Relaxed structures: Pb3SnS2Se2

Films of Pb3SnS2Se2 with (110) faces were cut to different thicknesses. Each has the bulk's composition, and bare surfaces. The in-plane lattice was held at the bulk's, and all atoms relaxed.

Pb3SnS2Se2 (P4/mmm), relaxed in PBEsol (VASP):
{"group": "P4/mmm", "cell": {"a": 4.211, "c": 11.982}, "sites": [["Pb", "1c", 0.5, 0.5, 0], ["Pb", "2g", 0, 0, 0.2511], ["S", "2h", 0.5, 0.5, 0.2548], ["Se", "1a", 0, 0, 0], ["Se", "1b", 0, 0, 0.5], ["Sn", "1d", 0.5, 0.5, 0.5]]}

The (110) surface of Pb3SnS2Se2 (P4/mmm), 6.0 Å film, relaxed in r2SCAN (VASP):
16
Lattice="12.1255 0 0 0 6.0285 0 0 0 15.9774" pbc="T T F"
Pb 0 0 6.503
Sn 6.063 0 6.536
Pb 3.037 3.014 6.575
Pb 9.089 3.014 6.575
S 3.064 0 6.749
S 9.061 0 6.749
Se 0 3.014 6.699
Se 6.063 3.014 6.775
Se 6.063 0 9.202
S 3.064 3.014 9.229
S 9.061 3.014 9.229
Se 0 0 9.278
Pb 3.037 0 9.402
Pb 9.089 0 9.402
Sn 6.063 3.014 9.441
Pb 0 3.014 9.474

The (110) surface of Pb3SnS2Se2 (P4/mmm), 6.0 Å film, relaxed in PBEsol (VASP):
16
Lattice="11.9819 0 0 0 5.9548 0 0 0 15.9774" pbc="T T F"
Pb 0 0 6.542
Sn 5.991 0 6.584
Pb 2.998 2.977 6.605
Pb 8.984 2.977 6.605
S 3.03 0 6.72
S 8.952 0 6.72
Se 0 2.977 6.661
Se 5.991 2.977 6.719
Se 0 0 9.316
Se 5.991 0 9.258
S 3.03 2.977 9.258
S 8.952 2.977 9.258
Pb 2.998 0 9.373
Pb 8.984 0 9.373
Pb 0 2.977 9.435
Sn 5.991 2.977 9.393

The (110) surface of Pb3SnS2Se2 (P4/mmm), 8.9 Å film, relaxed in r2SCAN (VASP):
24
Lattice="12.1255 0 0 0 6.0285 0 0 0 18.9547" pbc="T T F"
Pb 0 0 6.518
Se 0 3.014 6.477
S 3.088 0 6.595
Sn 6.063 0 6.585
S 9.037 0 6.595
Pb 3.051 3.014 6.627
Se 6.063 3.014 6.572
Pb 9.074 3.014 6.627
Se 0 0 9.477
Pb 3.037 0 9.477
Se 6.063 0 9.477
Pb 9.088 0 9.477
Pb 0 3.014 9.477
S 3.064 3.014 9.477
Sn 6.063 3.014 9.477
S 9.061 3.014 9.477
Pb 3.051 3.014 12.328
Pb 9.074 3.014 12.328
Pb 0 0 12.437
S 3.088 0 12.36
Sn 6.063 0 12.37
S 9.037 0 12.36
Se 6.063 3.014 12.383
Se 0 3.014 12.478

The (110) surface of Pb3SnS2Se2 (P4/mmm), 8.9 Å film, relaxed in PBEsol (VASP):
24
Lattice="11.9819 0 0 0 5.9548 0 0 0 18.9547" pbc="T T F"
Pb 0 0 6.549
Se 0 2.977 6.503
S 3.051 0 6.617
Sn 5.991 0 6.611
S 8.93 0 6.617
Se 5.991 2.977 6.592
Pb 3.011 2.977 6.659
Pb 8.971 2.977 6.659
Se 0 0 9.477
Pb 3.001 0 9.477
Se 5.991 0 9.477
Pb 8.981 0 9.477
Pb 0 2.977 9.477
S 3.03 2.977 9.477
Sn 5.991 2.977 9.477
S 8.952 2.977 9.477
S 3.051 0 12.338
Sn 5.991 0 12.343
S 8.93 0 12.338
Pb 3.011 2.977 12.296
Pb 8.971 2.977 12.296
Pb 0 0 12.406
Se 5.991 2.977 12.363
Se 0 2.977 12.452

The (110) surface of Pb3SnS2Se2 (P4/mmm), 11.9 Å film, relaxed in r2SCAN (VASP):
32
Lattice="12.1255 0 0 0 6.0285 0 0 0 21.9321" pbc="T T F"
Pb 0 0 6.404
Sn 6.063 0 6.373
Se 0 3.014 6.456
Pb 3.022 3.014 6.462
Pb 9.103 3.014 6.462
S 3.055 0 6.588
S 9.07 0 6.588
Se 6.063 3.014 6.566
Se 6.063 0 9.054
Se 0 0 9.232
S 3.061 3.014 9.153
S 9.065 3.014 9.153
Pb 3.053 0 9.29
Pb 9.072 0 9.29
Pb 0 3.014 9.307
Sn 6.063 3.014 9.251
Pb 0 0 12.625
Pb 3.053 3.014 12.642
Pb 9.072 3.014 12.642
Sn 6.063 0 12.681
Se 0 3.014 12.7
S 3.061 0 12.779
S 9.065 0 12.779
Se 6.063 3.014 12.878
S 3.055 3.014 15.344
S 9.07 3.014 15.344
Se 6.063 0 15.366
Se 0 0 15.476
Pb 3.022 0 15.47
Pb 9.103 0 15.47
Pb 0 3.014 15.528
Sn 6.063 3.014 15.559

The (110) surface of Pb3SnS2Se2 (P4/mmm), 11.9 Å film, relaxed in PBEsol (VASP):
32
Lattice="11.9819 0 0 0 5.9548 0 0 0 21.9321" pbc="T T F"
Pb 0 0 6.513
Se 0 2.977 6.491
Sn 5.991 0 6.554
Pb 2.992 2.977 6.593
Se 5.991 2.977 6.606
Pb 8.99 2.977 6.593
S 3.027 0 6.656
S 8.955 0 6.656
Se 0 0 9.346
Se 5.991 0 9.269
S 3.028 2.977 9.295
Sn 5.991 2.977 9.329
S 8.953 2.977 9.295
Pb 3.007 0 9.378
Pb 8.975 0 9.378
Pb 0 2.977 9.359
Pb 0 0 12.574
S 3.028 0 12.637
Sn 5.991 0 12.603
S 8.953 0 12.637
Se 0 2.977 12.586
Pb 3.007 2.977 12.555
Pb 8.975 2.977 12.555
Se 5.991 2.977 12.663
Pb 2.992 0 15.339
Se 5.991 0 15.326
Pb 8.99 0 15.339
S 3.027 2.977 15.276
S 8.955 2.977 15.276
Se 0 0 15.441
Pb 0 2.977 15.42
Sn 5.991 2.977 15.378

The (110) surface of Pb3SnS2Se2 (P4/mmm), 14.9 Å film, relaxed in r2SCAN (VASP):
40
Lattice="12.1255 0 0 0 6.0285 0 0 0 24.9095" pbc="T T F"
Pb 0 0 6.442
Se 0 3.014 6.417
Sn 6.063 0 6.53
S 3.076 0 6.59
S 9.05 0 6.59
Pb 3.039 3.014 6.58
Se 6.063 3.014 6.552
Pb 9.086 3.014 6.58
Se 0 0 9.334
Se 6.063 0 9.323
Pb 0 3.014 9.344
Sn 6.063 3.014 9.344
Pb 3.04 0 9.381
Pb 9.085 0 9.381
S 3.065 3.014 9.359
S 9.061 3.014 9.359
Pb 0 0 12.455
S 3.098 0 12.455
Sn 6.063 0 12.455
S 9.028 0 12.455
Se 0 3.014 12.455
Pb 3.066 3.014 12.455
Se 6.063 3.014 12.455
Pb 9.06 3.014 12.455
Pb 3.04 0 15.529
Pb 9.085 0 15.529
S 3.065 3.014 15.55
S 9.061 3.014 15.55
Se 0 0 15.576
Se 6.063 0 15.587
Pb 0 3.014 15.565
Sn 6.063 3.014 15.566
S 3.076 0 18.32
S 9.05 0 18.32
Pb 3.039 3.014 18.329
Pb 9.086 3.014 18.329
Sn 6.063 0 18.379
Se 6.063 3.014 18.357
Pb 0 0 18.467
Se 0 3.014 18.493

The (110) surface of Pb3SnS2Se2 (P4/mmm), 14.9 Å film, relaxed in PBEsol (VASP):
40
Lattice="11.9819 0 0 0 5.9548 0 0 0 24.9095" pbc="T T F"
Pb 0 0 6.516
Se 0 2.977 6.477
Sn 5.991 0 6.614
Se 5.991 2.977 6.61
S 3.043 0 6.652
S 8.939 0 6.652
Pb 3.005 2.977 6.665
Pb 8.977 2.977 6.665
Se 0 0 9.387
Pb 3.003 0 9.438
Se 5.991 0 9.405
Pb 8.979 0 9.438
Pb 0 2.977 9.39
S 3.031 2.977 9.429
Sn 5.991 2.977 9.412
S 8.95 2.977 9.429
Pb 0 0 12.455
S 3.055 0 12.455
Sn 5.991 0 12.455
S 8.927 0 12.455
Se 0 2.977 12.455
Pb 3.018 2.977 12.455
Se 5.991 2.977 12.455
Pb 8.964 2.977 12.455
Se 0 0 15.522
Pb 3.003 0 15.472
Se 5.991 0 15.505
Pb 8.979 0 15.472
Pb 0 2.977 15.519
S 3.031 2.977 15.48
Sn 5.991 2.977 15.498
S 8.95 2.977 15.48
Pb 3.005 2.977 18.244
Pb 8.977 2.977 18.244
S 3.043 0 18.258
Sn 5.991 0 18.295
S 8.939 0 18.258
Se 5.991 2.977 18.3
Pb 0 0 18.393
Se 0 2.977 18.432
